Crystal record: CaCuH3 (Pm-3m)

CaCuH3 was modelled from CaNiH3 (Pm-3m) by replacing Ni by Cu.

Method
The geometry is from PBEsol (Quantum ESPRESSO, 45 Ry cutoff) under symmetry constraints. Values from the machine-learned potential SevenNet-l3i5, r2SCAN (VASP) and LDA (GPAW) follow a separate relaxation.

Computing times, on virtual CPUs of a shared server
Method | k-points | One run
PBEsol (Quantum ESPRESSO) | 10×10×10 | 38 s on 1 CPU
LDA (GPAW) | 10×10×10 | not given
r2SCAN (VASP) | 10×10×10 | not given
SevenNet-l3i5 | n/a | under 1 s on 1 CPU
One run is the wall time to compute the 5-atom cell from scratch, at fixed geometry with those k-points, plus any analysis of its bands, orbitals and charges, which differs between methods.

The density of states is a broadened average over interpolated bands, and can be 20% or more from the value at the Fermi level itself.

Properties
Property | PBEsol | SevenNet-l3i5 | r2SCAN | LDA
Formation energy (eV/atom) | −0.388 | −0.310 | −0.362 | −0.486
Volume per atom (Å³) | 9.03 | 9.29 | 9.29 | 8.77
Bulk modulus (GPa) | n/a | 61 | n/a | n/a
Density of states at E_F (states/eV per atom) | 0.04 | n/a | 0.03 | 0.04
Shear modulus (GPa) | n/a | 17 | n/a | n/a
Highest phonon at Γ (cm⁻¹) | 1213 | 960 | n/a | n/a

It has no band gap in PBEsol.

Stability
At 0 K, PBEsol finds no imaginary vibration at the zone centre, though SevenNet-l3i5 finds it unstable, with imaginary vibration at the zone centre (down to 122i cm⁻¹).

Structure
Cubic, Pm-3m (No. 221), with a = 3.561 Å
H 3d (0, 0, 1/2)
Ca 1b (1/2, 1/2, 1/2)
Cu 1a (0, 0, 0)